Relaxed structures: Zn4TeSeS2

In Zn4TeSeS2, every Zn atom was replaced by Mg, Cd or Hg. Each began in the structure of Zn4TeSeS2, and the atoms and the lattice relaxed within its symmetry.

Zn4TeSeS2 (Cm), relaxed in r2SCAN (VASP):
{"group": "Cm", "cell": {"a": 14.778, "b": 3.993, "c": 6.885, "beta": 117.74}, "sites": [["S", "2a", 0.0684, 0, 0.4015], ["S", "2a", 0.3106, 0.5, 0.477], ["Se", "2a", 0.0562, 0.5, 0.8851], ["Te", "2a", 0.3158, 0, 0.9856], ["Zn", "2a", 0.0136, 0.5, 0.192], ["Zn", "2a", 0.242, 0.5, 0.0969], ["Zn", "2a", 0.249, 0, 0.5645], ["Zn", "2a", 0.4943, 0.5, 0.6473]]}

Zn4TeSeS2 (Cm), relaxed in PBEsol (Quantum ESPRESSO):
{"group": "Cm", "cell": {"a": 14.672, "b": 3.964, "c": 6.84, "beta": 117.69}, "sites": [["S", "2a", 0.0687, 0, 0.402], ["S", "2a", 0.311, 0.5, 0.4773], ["Se", "2a", 0.0556, 0.5, 0.8847], ["Te", "2a", 0.3157, 0, 0.9854], ["Zn", "2a", 0.0138, 0.5, 0.1931], ["Zn", "2a", 0.2413, 0.5, 0.0972], ["Zn", "2a", 0.2495, 0, 0.5639], ["Zn", "2a", 0.4944, 0.5, 0.6465]]}

Zn4TeSeS2 (Cm), relaxed in MS2 (GPAW):
{"group": "Cm", "cell": {"a": 14.736, "b": 3.982, "c": 6.869, "beta": 117.71}, "sites": [["S", "2a", 0.0684, 0, 0.4014], ["S", "2a", 0.3109, 0.5, 0.4771], ["Se", "2a", 0.0562, 0.5, 0.8855], ["Te", "2a", 0.3155, 0, 0.9857], ["Zn", "2a", 0.0124, 0.5, 0.1904], ["Zn", "2a", 0.242, 0.5, 0.0954], ["Zn", "2a", 0.2497, 0, 0.5667], ["Zn", "2a", 0.4948, 0.5, 0.6479]]}

Zn4TeSeS2 (Cm), relaxed in revPBE (SIESTA):
{"group": "Cm", "cell": {"a": 15.188, "b": 4.116, "c": 7.107, "beta": 117.86}, "sites": [["S", "2a", 0.0682, 0, 0.4003], ["S", "2a", 0.3107, 0.5, 0.478], ["Se", "2a", 0.0558, 0.5, 0.8849], ["Te", "2a", 0.3148, 0, 0.9849], ["Zn", "2a", 0.0134, 0.5, 0.1924], ["Zn", "2a", 0.2427, 0.5, 0.1005], ["Zn", "2a", 0.2492, 0, 0.5635], ["Zn", "2a", 0.4951, 0.5, 0.6456]]}

Mg4TeSeS2 (Cm), relaxed in PBEsol (Quantum ESPRESSO):
{"group": "Cm", "cell": {"a": 15.264, "b": 4.219, "c": 7.249, "beta": 117.88}, "sites": [["Mg", "2a", 0.0193, 0.5, 0.8404], ["Mg", "2a", 0.2394, 0.5, 0.3841], ["Mg", "2a", 0.2524, 0, 0.9371], ["Mg", "2a", 0.4941, 0.5, 0.3459], ["S", "2a", 0.0694, 0, 0.736], ["S", "2a", 0.3081, 0.5, 0.1403], ["Se", "2a", 0.0506, 0.5, 0.2235], ["Te", "2a", 0.3166, 0, 0.6426]]}

Mg4TeSeS2 (Cm), relaxed in MS2 (GPAW):
{"group": "Cm", "cell": {"a": 15.356, "b": 4.216, "c": 7.261, "beta": 117.91}, "sites": [["Mg", "2a", 0.018, 0.5, 0.8392], ["Mg", "2a", 0.24, 0.5, 0.3844], ["Mg", "2a", 0.2514, 0, 0.9369], ["Mg", "2a", 0.4943, 0.5, 0.3443], ["S", "2a", 0.0691, 0, 0.7354], ["S", "2a", 0.3087, 0.5, 0.1417], ["Se", "2a", 0.0522, 0.5, 0.2242], ["Te", "2a", 0.3163, 0, 0.6439]]}

Mg4TeSeS2 (Cm), relaxed in revPBE (SIESTA):
{"group": "Cm", "cell": {"a": 15.68, "b": 4.317, "c": 7.443, "beta": 118.05}, "sites": [["Mg", "2a", 0.0171, 0.5, 0.839], ["Mg", "2a", 0.242, 0.5, 0.3864], ["Mg", "2a", 0.2505, 0, 0.9358], ["Mg", "2a", 0.4954, 0.5, 0.3443], ["S", "2a", 0.068, 0, 0.7348], ["S", "2a", 0.3087, 0.5, 0.1413], ["Se", "2a", 0.0531, 0.5, 0.2245], ["Te", "2a", 0.3154, 0, 0.6441]]}

Cd4TeSeS2 (Cm), relaxed in revPBE (SIESTA):
{"group": "Cm", "cell": {"a": 16.291, "b": 4.422, "c": 7.647, "beta": 117.95}, "sites": [["Cd", "2a", 0.0132, 0.5, 0.1918], ["Cd", "2a", 0.2429, 0.5, 0.0954], ["Cd", "2a", 0.2499, 0, 0.5663], ["Cd", "2a", 0.4953, 0.5, 0.6489], ["S", "2a", 0.0675, 0, 0.4016], ["S", "2a", 0.3105, 0.5, 0.4769], ["Se", "2a", 0.0554, 0.5, 0.8855], ["Te", "2a", 0.3153, 0, 0.9837]]}

Hg4TeSeS2 (Cm), relaxed in r2SCAN (VASP):
{"group": "Cm", "cell": {"a": 16.085, "b": 4.354, "c": 7.53, "beta": 117.64}, "sites": [["Hg", "2a", 0.0133, 0.5, 0.8215], ["Hg", "2a", 0.2327, 0.5, 0.391], ["Hg", "2a", 0.2611, 0, 0.9429], ["Hg", "2a", 0.4944, 0.5, 0.3477], ["S", "2a", 0.0733, 0, 0.7365], ["S", "2a", 0.3102, 0.5, 0.1532], ["Se", "2a", 0.0487, 0.5, 0.2143], ["Te", "2a", 0.3162, 0, 0.643]]}

Hg4TeSeS2 (Cm), relaxed in PBEsol (Quantum ESPRESSO):
{"group": "Cm", "cell": {"a": 15.959, "b": 4.317, "c": 7.478, "beta": 117.86}, "sites": [["Hg", "2a", 0.0133, 0.5, 0.823], ["Hg", "2a", 0.2342, 0.5, 0.3881], ["Hg", "2a", 0.2587, 0, 0.9428], ["Hg", "2a", 0.4956, 0.5, 0.3475], ["S", "2a", 0.0725, 0, 0.7364], ["S", "2a", 0.3109, 0.5, 0.1528], ["Se", "2a", 0.0493, 0.5, 0.2149], ["Te", "2a", 0.3156, 0, 0.6444]]}

Hg4TeSeS2 (Cm), relaxed in MS2 (GPAW):
{"group": "Cm", "cell": {"a": 16.024, "b": 4.343, "c": 7.505, "beta": 117.78}, "sites": [["Hg", "2a", 0.0114, 0.5, 0.823], ["Hg", "2a", 0.2346, 0.5, 0.3948], ["Hg", "2a", 0.2603, 0, 0.9386], ["Hg", "2a", 0.4953, 0.5, 0.3461], ["S", "2a", 0.0726, 0, 0.7366], ["S", "2a", 0.3102, 0.5, 0.1525], ["Se", "2a", 0.0498, 0.5, 0.2159], ["Te", "2a", 0.3157, 0, 0.6426]]}

Hg4TeSeS2 (Cm), relaxed in revPBE (SIESTA):
{"group": "Cm", "cell": {"a": 16.4, "b": 4.473, "c": 7.726, "beta": 117.96}, "sites": [["Hg", "2a", 0.0036, 0, 0.3528], ["Hg", "2a", 0.2472, 0.5, 0.4282], ["Hg", "2a", 0.2581, 0, 0.9055], ["Hg", "2a", 0.4877, 0, 0.8078], ["S", "2a", 0.1897, 0, 0.5241], ["S", "2a", 0.4321, 0.5, 0.6], ["Se", "2a", 0.4458, 0, 0.1159], ["Te", "2a", 0.1858, 0.5, 0.0156]]}
